Relaxed structures: VP

In VP, a fraction x of the P atoms was replaced by As. Every composition used one cell of 12 atoms with 6 of these sites, and the atoms and the lattice relaxed.

V2AsP (Amm2), relaxed in PBEsol (GPAW):
{"group": "Amm2", "cell": {"a": 6.373, "b": 9.489, "c": 5.506}, "sites": [["As", "2a", 0, 0, 0.3402], ["As", "4e", 0.5, 0.1634, 0.4965], ["P", "2b", 0.5, 0, 0.0051], ["P", "4d", 0, 0.1693, 0.8309], ["V", "4c", 0.246, 0, 0.6876], ["V", "8f", 0.246, 0.1669, 0.1562]]}
